Relaxed structures: Ge4STe3

Biaxial strain was applied to Ge4STe3 in the (010) plane. Positive strain is tensile. Indices refer to the conventional cell of the ordered crystal (Pm). On the hexagonal axes of the simpler crystal in which S and Te aren't told apart, (010) is of the type {11-20}. The atoms and the rest of the lattice relaxed, so that the only stress is the imposed one.

Ge4STe3 (Pm), relaxed in r2SCAN+rVV10 (VASP):
{"group": "Pm", "cell": {"a": 4.31, "b": 4.081, "c": 11.901, "beta": 95.67}, "sites": [["Ge", "1a", 0.7363, 0, 0.3521], ["Ge", "1a", 0.8139, 0, 0.8665], ["Ge", "1b", 0.2834, 0.5, 0.6158], ["Ge", "1b", 0.3101, 0.5, 0.1223], ["S", "1a", 0.6641, 0, 0.1461], ["Te", "1a", 0.7316, 0, 0.6332], ["Te", "1b", 0.1922, 0.5, 0.3794], ["Te", "1b", 0.2685, 0.5, 0.8846]]}

Ge4STe3 (Pm), relaxed in LDA (GPAW):
{"group": "Pm", "cell": {"a": 4.16, "b": 4.032, "c": 11.528, "beta": 91.91}, "sites": [["Ge", "1a", 0.7405, 0, 0.3519], ["Ge", "1a", 0.7739, 0, 0.8735], ["Ge", "1b", 0.2749, 0.5, 0.6218], ["Ge", "1b", 0.3237, 0.5, 0.1252], ["S", "1a", 0.6974, 0, 0.136], ["Te", "1a", 0.7352, 0, 0.6307], ["Te", "1b", 0.2112, 0.5, 0.3786], ["Te", "1b", 0.2433, 0.5, 0.8824]]}

Ge4STe3 (Pm), +1.5% biaxial strain in the (010) plane, relaxed in r2SCAN+rVV10 (VASP):
{"group": "Pm", "cell": {"a": 4.375, "b": 4.052, "c": 12.081, "beta": 95.64}, "sites": [["Ge", "1a", 0.7414, 0, 0.3517], ["Ge", "1a", 0.8135, 0, 0.8645], ["Ge", "1b", 0.2857, 0.5, 0.6144], ["Ge", "1b", 0.3126, 0.5, 0.1231], ["S", "1a", 0.6645, 0, 0.1478], ["Te", "1a", 0.7288, 0, 0.6334], ["Te", "1b", 0.192, 0.5, 0.3795], ["Te", "1b", 0.2615, 0.5, 0.8856]]}

Ge4STe3 (Pm), +1.5% biaxial strain in the (010) plane, relaxed in rev-vdW-DF2 (VASP):
{"group": "Pm", "cell": {"a": 4.369, "b": 4.088, "c": 12.078, "beta": 93.65}, "sites": [["Ge", "1a", 0.7424, 0, 0.3504], ["Ge", "1a", 0.7943, 0, 0.867], ["Ge", "1b", 0.2811, 0.5, 0.6174], ["Ge", "1b", 0.3228, 0.5, 0.1246], ["S", "1a", 0.6828, 0, 0.1431], ["Te", "1a", 0.7291, 0, 0.6329], ["Te", "1b", 0.1995, 0.5, 0.3798], ["Te", "1b", 0.2481, 0.5, 0.8848]]}

Ge4STe3 (Pm), +1.5% biaxial strain in the (010) plane, relaxed in LDA (GPAW):
{"group": "Pm", "cell": {"a": 4.222, "b": 4.002, "c": 11.704, "beta": 91.92}, "sites": [["Ge", "1a", 0.7414, 0, 0.351], ["Ge", "1a", 0.7789, 0, 0.87], ["Ge", "1b", 0.2774, 0.5, 0.6211], ["Ge", "1b", 0.3226, 0.5, 0.1259], ["S", "1a", 0.6924, 0, 0.1388], ["Te", "1a", 0.7341, 0, 0.6311], ["Te", "1b", 0.2093, 0.5, 0.379], ["Te", "1b", 0.2439, 0.5, 0.8831]]}

Ge4STe3 (Pm), +3% biaxial strain in the (010) plane, relaxed in r2SCAN+rVV10 (VASP):
{"group": "Pm", "cell": {"a": 4.44, "b": 4.024, "c": 12.259, "beta": 95.64}, "sites": [["Ge", "1a", 0.7455, 0, 0.3511], ["Ge", "1a", 0.8144, 0, 0.8629], ["Ge", "1b", 0.2888, 0.5, 0.6132], ["Ge", "1b", 0.3145, 0.5, 0.1242], ["S", "1a", 0.6636, 0, 0.1495], ["Te", "1a", 0.7263, 0, 0.6337], ["Te", "1b", 0.1916, 0.5, 0.3791], ["Te", "1b", 0.2553, 0.5, 0.8863]]}

Ge4STe3 (Pm), +3% biaxial strain in the (010) plane, relaxed in rev-vdW-DF2 (VASP):
{"group": "Pm", "cell": {"a": 4.433, "b": 4.06, "c": 12.256, "beta": 93.65}, "sites": [["Ge", "1a", 0.7451, 0, 0.3501], ["Ge", "1a", 0.7976, 0, 0.8646], ["Ge", "1b", 0.2835, 0.5, 0.616], ["Ge", "1b", 0.3237, 0.5, 0.1256], ["S", "1a", 0.68, 0, 0.1454], ["Te", "1a", 0.7271, 0, 0.633], ["Te", "1b", 0.1977, 0.5, 0.3797], ["Te", "1b", 0.2453, 0.5, 0.8855]]}

Ge4STe3 (Pm), +3% biaxial strain in the (010) plane, relaxed in LDA (GPAW):
{"group": "Pm", "cell": {"a": 4.284, "b": 3.974, "c": 11.877, "beta": 91.92}, "sites": [["Ge", "1a", 0.743, 0, 0.3508], ["Ge", "1a", 0.7842, 0, 0.8664], ["Ge", "1b", 0.2808, 0.5, 0.6208], ["Ge", "1b", 0.3224, 0.5, 0.1271], ["S", "1a", 0.6876, 0, 0.1418], ["Te", "1a", 0.7327, 0, 0.631], ["Te", "1b", 0.2066, 0.5, 0.379], ["Te", "1b", 0.2428, 0.5, 0.8831]]}

Ge4STe3 (Pm), +4.5% biaxial strain in the (010) plane, relaxed in r2SCAN+rVV10 (VASP):
{"group": "Pm", "cell": {"a": 4.504, "b": 4.007, "c": 12.438, "beta": 95.64}, "sites": [["Ge", "1a", 0.7336, 0, 0.3477], ["Ge", "1a", 0.8744, 0, 0.8511], ["Ge", "1b", 0.2605, 0.5, 0.1432], ["Ge", "1b", 0.3214, 0.5, 0.6423], ["S", "1a", 0.6032, 0, 0.1547], ["Te", "1a", 0.7405, 0, 0.6292], ["Te", "1b", 0.1667, 0.5, 0.3648], ["Te", "1b", 0.2997, 0.5, 0.867]]}

Ge4STe3 (Pm), +4.5% biaxial strain in the (010) plane, relaxed in rev-vdW-DF2 (VASP):
{"group": "Pm", "cell": {"a": 4.498, "b": 4.04, "c": 12.435, "beta": 93.65}, "sites": [["Ge", "1a", 0.7548, 0, 0.3496], ["Ge", "1a", 0.8213, 0, 0.8518], ["Ge", "1b", 0.2936, 0.5, 0.6383], ["Ge", "1b", 0.3053, 0.5, 0.1428], ["S", "1a", 0.6539, 0, 0.1522], ["Te", "1a", 0.722, 0, 0.6263], ["Te", "1b", 0.1948, 0.5, 0.3699], ["Te", "1b", 0.2544, 0.5, 0.869]]}

Ge4STe3 (Pm), +4.5% biaxial strain in the (010) plane, relaxed in LDA (GPAW):
{"group": "Pm", "cell": {"a": 4.347, "b": 3.951, "c": 12.05, "beta": 91.92}, "sites": [["Ge", "1a", 0.7539, 0, 0.351], ["Ge", "1a", 0.7958, 0, 0.8555], ["Ge", "1b", 0.2853, 0.5, 0.6351], ["Ge", "1b", 0.3184, 0.5, 0.1392], ["S", "1a", 0.6759, 0, 0.1481], ["Te", "1a", 0.7264, 0, 0.6253], ["Te", "1b", 0.2044, 0.5, 0.3732], ["Te", "1b", 0.24, 0.5, 0.8725]]}

Ge4STe3 (Pm), +4.5% biaxial strain in the (010) plane, other dimensions held, relaxed in r2SCAN+rVV10 (VASP):
{"group": "Pm", "cell": {"a": 4.504, "b": 4.081, "c": 12.438, "beta": 95.64}, "sites": [["Ge", "1a", 0.7284, 0, 0.3462], ["Ge", "1a", 0.8827, 0, 0.8522], ["Ge", "1b", 0.2563, 0.5, 0.1433], ["Ge", "1b", 0.3285, 0.5, 0.6433], ["S", "1a", 0.5951, 0, 0.1541], ["Te", "1a", 0.7449, 0, 0.6307], ["Te", "1b", 0.1592, 0.5, 0.3633], ["Te", "1b", 0.3049, 0.5, 0.8669]]}

Ge4STe3 (Pm), +4.5% biaxial strain in the (010) plane, other dimensions held, relaxed in rev-vdW-DF2 (VASP):
{"group": "Pm", "cell": {"a": 4.498, "b": 4.118, "c": 12.435, "beta": 93.65}, "sites": [["Ge", "1a", 0.7591, 0, 0.3489], ["Ge", "1a", 0.8191, 0, 0.8523], ["Ge", "1b", 0.2917, 0.5, 0.6386], ["Ge", "1b", 0.3118, 0.5, 0.1434], ["S", "1a", 0.6558, 0, 0.1523], ["Te", "1a", 0.717, 0, 0.6272], ["Te", "1b", 0.1963, 0.5, 0.3689], ["Te", "1b", 0.2492, 0.5, 0.8684]]}

Ge4STe3 (Pm), +4.5% biaxial strain in the (010) plane, other dimensions held, relaxed in LDA (GPAW):
{"group": "Pm", "cell": {"a": 4.347, "b": 4.031, "c": 12.05, "beta": 91.92}, "sites": [["Ge", "1a", 0.7545, 0, 0.3501], ["Ge", "1a", 0.797, 0, 0.8563], ["Ge", "1b", 0.2872, 0.5, 0.6358], ["Ge", "1b", 0.3218, 0.5, 0.1397], ["S", "1a", 0.674, 0, 0.1479], ["Te", "1a", 0.725, 0, 0.6263], ["Te", "1b", 0.2024, 0.5, 0.372], ["Te", "1b", 0.238, 0.5, 0.872]]}
